Crystal record: Zn2OS (I-42d)

The starting structure is a calculated one from the Open Quantum Materials Database.

How was it computed?
HSE06: hybrid DFT (our DFT code), gave the structure
r2SCAN: meta-GGA DFT (our DFT code), relaxed for itself
MACE-MPA-0: machine-learned potential, relaxed for itself
rMS-RPBEl: meta-GGA DFT (VASP), at the HSE06 geometry

Computing times, on virtual CPUs of a shared AMD EPYC server
Method | k-points | One run
HSE06 (our DFT code) | 5×5×5 | 47 s on 2 CPUs
r2SCAN (our DFT code) | 7×7×7 | 48 s on 1 CPU
rMS-RPBEl (VASP) | 7×7×7 | not given
TPSS (VASP) | 7×7×7 | not given
HISS (our DFT code) | 3×3×3 | 38 s on 1 CPU
MACE-MPA-0 | n/a | under 1 s on 1 CPU
One run is the wall time to compute the 8-atom cell from scratch, at fixed geometry with those k-points, plus any analysis of its bands, orbitals and charges, which differs between methods. Semilocal runs correct the energies, forces and stresses of HSE06 (our DFT code) and HISS (our DFT code) for a coarse k-mesh, and a single run's time leaves them out.

The formation energy's elemental references include the S8 molecule. rMS-RPBEl is a regularised meta-GGA “made simple”, meant for molecules on metals. rMS-RPBEl typically makes a semiconductor's gap 0.8 eV too narrow.

Where are the atoms?
data_Zn2OS
_symmetry_space_group_name_H-M 'I-42d'
_symmetry_Int_Tables_number 122
_cell_length_a 4.997
_cell_length_b 4.997
_cell_length_c 9.897
_cell_angle_alpha 90
_cell_angle_beta 90
_cell_angle_gamma 90
loop_
_atom_site_label
_atom_site_fract_x
_atom_site_fract_y
_atom_site_fract_z
O1 0 0 0
S1 0 0 0.5
Zn1 0.25 0.3062 0.375

Zn has 2 O at 2.01 and 2 S at 2.33 Å.

What does the calculation predict?
Band gap (eV): HSE06 gives 2.48, r2SCAN gives 1.72, rMS-RPBEl gives 1.42
Formation energy (eV/atom): HSE06 gives −1.187, r2SCAN gives −1.250, MACE-MPA-0 gives −1.128
Volume per atom (Å³): HSE06 gives 15.45, r2SCAN gives 15.21, MACE-MPA-0 gives 15.78
Bulk modulus (GPa): MACE-MPA-0 gives 86
Harmonic-mean electron mass (m_e): r2SCAN gives 0.184, rMS-RPBEl gives 0.165
Harmonic-mean hole mass (m_e): r2SCAN gives 0.55, rMS-RPBEl gives 0.47

In HSE06 the gap is direct. Local-orbital LDA in the program CP2K disagrees on the bulk modulus, giving 117 GPa. The hybrid HISS in our DFT code disagrees on the bulk modulus, giving 113 GPa.

What is known of its stability?
At 0 K, HSE06 finds no imaginary vibration at the zone centre.